Relaxed structures: MgSc2HfN4

In MgSc2HfN4, a fraction x of the Sc atoms was replaced by Al. Every composition used one cell of 8 atoms with 2 of these sites, and the atoms and the lattice relaxed.

MgSc2HfN4 (P2/m), relaxed in MS0 (VASP):
{"group": "P2/m", "cell": {"a": 5.466, "b": 3.181, "c": 5.48, "beta": 109.07}, "sites": [["Hf", "1e", 0.5, 0.5, 0], ["Mg", "1a", 0, 0, 0], ["N", "2m", 0.2569, 0, 0.7554], ["N", "2n", 0.2579, 0.5, 0.2499], ["Sc", "1f", 0, 0.5, 0.5], ["Sc", "1g", 0.5, 0, 0.5]]}

MgSc2HfN4 (P2/m), relaxed in HSE06 (VASP):
{"group": "P2/m", "cell": {"a": 5.451, "b": 3.176, "c": 5.466, "beta": 109.02}, "sites": [["Hf", "1e", 0.5, 0.5, 0], ["Mg", "1a", 0, 0, 0], ["N", "2m", 0.2573, 0, 0.7548], ["N", "2n", 0.2587, 0.5, 0.2515], ["Sc", "1f", 0, 0.5, 0.5], ["Sc", "1g", 0.5, 0, 0.5]]}

MgScAlHfN4 (P2/m), relaxed in PBEsol (our DFT code):
{"group": "P2/m", "cell": {"a": 5.237, "b": 3.122, "c": 5.345, "beta": 108.87}, "sites": [["Al", "1f", 0, 0.5, 0.5], ["Hf", "1e", 0.5, 0.5, 0], ["Mg", "1a", 0, 0, 0], ["N", "2m", 0.2441, 0, 0.7454], ["N", "2n", 0.2483, 0.5, 0.2575], ["Sc", "1g", 0.5, 0, 0.5]]}

MgScAlHfN4 (P2/m), relaxed in MS0 (VASP):
{"group": "P2/m", "cell": {"a": 5.245, "b": 3.131, "c": 5.351, "beta": 108.77}, "sites": [["Al", "1f", 0, 0.5, 0.5], ["Hf", "1e", 0.5, 0.5, 0], ["Mg", "1a", 0, 0, 0], ["N", "2m", 0.2437, 0, 0.747], ["N", "2n", 0.2468, 0.5, 0.2554], ["Sc", "1g", 0.5, 0, 0.5]]}

MgScAlHfN4 (P2/m), relaxed in HSE06 (VASP):
{"group": "P2/m", "cell": {"a": 5.236, "b": 3.127, "c": 5.342, "beta": 108.74}, "sites": [["Al", "1f", 0, 0.5, 0.5], ["Hf", "1e", 0.5, 0.5, 0], ["Mg", "1a", 0, 0, 0], ["N", "2m", 0.2451, 0, 0.7471], ["N", "2n", 0.2478, 0.5, 0.2568], ["Sc", "1g", 0.5, 0, 0.5]]}

MgAl2HfN4 (P2/m), relaxed in PBEsol (our DFT code):
{"group": "P2/m", "cell": {"a": 5.168, "b": 3.039, "c": 5.181, "beta": 108.63}, "sites": [["Al", "1f", 0, 0.5, 0.5], ["Al", "1g", 0.5, 0, 0.5], ["Hf", "1e", 0.5, 0.5, 0], ["Mg", "1a", 0, 0, 0], ["N", "2m", 0.2472, 0, 0.7362], ["N", "2n", 0.2583, 0.5, 0.2734]]}

MgAl2HfN4 (P2/m), relaxed in MS0 (VASP):
{"group": "P2/m", "cell": {"a": 5.155, "b": 3.035, "c": 5.165, "beta": 108.53}, "sites": [["Al", "1f", 0, 0.5, 0.5], ["Al", "1g", 0.5, 0, 0.5], ["Hf", "1e", 0.5, 0.5, 0], ["Mg", "1a", 0, 0, 0], ["N", "2m", 0.2473, 0, 0.7363], ["N", "2n", 0.258, 0.5, 0.273]]}

MgAl2HfN4 (P2/m), relaxed in HSE06 (VASP):
{"group": "P2/m", "cell": {"a": 5.153, "b": 3.035, "c": 5.163, "beta": 108.53}, "sites": [["Al", "1f", 0, 0.5, 0.5], ["Al", "1g", 0.5, 0, 0.5], ["Hf", "1e", 0.5, 0.5, 0], ["Mg", "1a", 0, 0, 0], ["N", "2m", 0.2482, 0, 0.737], ["N", "2n", 0.2584, 0.5, 0.2731]]}
